In2Al3NSb4 (R3m)

This crystal was modelled from In2Ga3NAs4 (R3m; itself made from GaAs by substitution) by replacing Ga by Al, then replacing As by Sb.

How was it computed?
We optimised the atoms and lattice with plane-wave PBEsol in VASP, keeping the symmetry. For comparison we relaxed it with the machine-learned potential PET-MAD-S 1.6.

Computing times, on virtual CPUs of a shared server
Method | k-points | One run
PBEsol (VASP) | 9×9×9 | 3.2 min on 6 CPUs
r2SCAN (VASP) | 9×9×9 | 7.7 min on 8 CPUs
PET-MAD-S 1.6 | n/a | under 1 s on 1 CPU
One run is the wall time to compute the 10-atom cell from scratch, at fixed geometry with those k-points, plus any analysis of its bands, orbitals and charges, which differs between methods.

A machine-learned potential finds that this structure, once disturbed, distorts and gains at least 243 meV per atom. The density of states is a broadened average over interpolated bands, and can be 20% or more from the value at the Fermi level itself.

What does the calculation predict?
Formation energy (eV/atom): PBEsol gives 0.070, PET-MAD-S 1.6 gives −0.044
Volume per atom (Å³): PBEsol gives 27.25, PET-MAD-S 1.6 gives 27.43
Density of states at E_F (states/eV per atom): PBEsol gives 0.16

It has no band gap in PBEsol.

What is known of its stability?
At 0 K, PET-MAD-S 1.6 finds it unstable, with imaginary vibration at the zone centre (down to 185i cm⁻¹). In PBEsol it is unstable against its elements.

Where are the atoms?
Trigonal, R3m (No. 160, hexagonal axes), with a = 4.237 Å, c = 52.569 Å
N 3a (0, 0, 0.9529)
Al 3a (0, 0, 0.9883), 3a (0, 0, 0.6133), 3a (0, 0, 0.3918)
Sb 3a (0, 0, 0.5625), 3a (0, 0, 0.1533), 3a (0, 0, 0.7436), 3a (0, 0, 0.3415)
In 3a (0, 0, 0.2062), 3a (0, 0, 0.7966)